Relaxed structures: IrCo6

The amount of Pd in IrCo6 was varied, by putting it in place of one Co atom (site 4 of 7) in cells of 56 and 14 atoms. In each cell the atoms and the lattice relaxed.

IrCo6 (P-6m2), spin-polarized, relaxed in LDA (SIESTA):
{"group": "P-6m2", "cell": {"a": 2.518, "c": 27.411}, "sites": [["Co", "1a", 0, 0, 0], ["Co", "1d", "1/3", "2/3", 0.5], ["Co", "2g", 0, 0, 0.1399], ["Co", "2g", 0, 0, 0.43], ["Co", "2h", "1/3", "2/3", 0.0699], ["Co", "2h", "1/3", "2/3", 0.2091], ["Co", "2h", "1/3", "2/3", 0.3609], ["Ir", "2g", 0, 0, 0.285]]}

Pd substituting for Co (site 4 of 7) in IrCo6 (P-6m2), 2.08% Pd, spin-polarized, relaxed in PBEsol (our DFT code):
{"group": "P3m1", "cell": {"a": 5.087, "c": 28.058}, "sites": [["Co", "1a", 0, 0, 0.0677], ["Co", "1a", 0, 0, 0.363], ["Co", "1a", 0, 0, 0.5013], ["Co", "1a", 0, 0, 0.6395], ["Co", "1a", 0, 0, 0.7911], ["Co", "1a", 0, 0, 0.9294], ["Co", "1b", "1/3", "2/3", 0.1385], ["Co", "1b", "1/3", "2/3", 0.4317], ["Co", "1b", "1/3", "2/3", 0.5708], ["Co", "1b", "1/3", "2/3", 0.8597], ["Co", "1b", "1/3", "2/3", 0.9982], ["Co", "3d", 0, 0.5, 0.6394], ["Co", "3d", 0.0001, 0.5, 0.791], ["Co", "3d", 0.0001, 0.5, 0.5012], ["Co", "3d", 0.0002, 0.5001, 0.9294], ["Co", "3d", 0.0012, 0.5006, 0.0681], ["Co", "3d", 0.0028, 0.5014, 0.3629], ["Co", "3d", 0.3332, 0.1666, 0.8597], ["Co", "3d", 0.3332, 0.1666, 0.5707], ["Co", "3d", 0.3334, 0.1667, 0.9985], ["Co", "3d", 0.3348, 0.1674, 0.4316], ["Co", "3d", 0.3388, 0.1694, 0.1367], ["Co", "3d", 0.5041, 0.0081, 0.2079], ["Ir", "1b", "1/3", "2/3", 0.2813], ["Ir", "1b", "1/3", "2/3", 0.7153], ["Ir", "3d", 0.3333, 0.1667, 0.7152], ["Ir", "3d", 0.3344, 0.1672, 0.289], ["Pd", "1a", 0, 0, 0.2082]]}

Pd substituting for Co (site 4 of 7) in IrCo6 (P-6m2), 8.33% Pd, spin-polarized, relaxed in PBEsol (our DFT code):
14
Lattice="2.5613 0 0 -1.2806 2.2181 0 0 0 28.2468" pbc="T T T"
Co 0 1.479 1.819
Co 0 0 3.72
Pd 0 1.479 5.884
Ir 0 0 8.293
Co 0 1.479 10.356
Co 0 0 12.28
Co 0 1.479 14.225
Co 0 0 16.163
Co 0 1.479 18.089
Ir 0 0 20.198
Co 0 1.479 22.309
Co 0 0 24.231
Co 0 1.479 26.181
Co 0 0 28.104

Pd substituting for Co (site 4 of 7) in IrCo6 (P-6m2), 8.33% Pd, spin-polarized, relaxed in LDA (SIESTA):
14
Lattice="2.5406 0 0 -1.2703 2.2003 0 0 0 27.7675" pbc="T T T"
Co 0 1.467 1.772
Co 0 0 3.644
Pd 0 1.467 5.788
Ir 0 0 8.161
Co 0 1.467 10.196
Co 0 0 12.086
Co 0 1.467 13.997
Co 0 0 15.902
Co 0 1.467 17.788
Ir 0 0 19.855
Co 0 1.467 21.922
Co 0 0 23.81
Co 0 1.467 25.718
Co 0 0 27.617
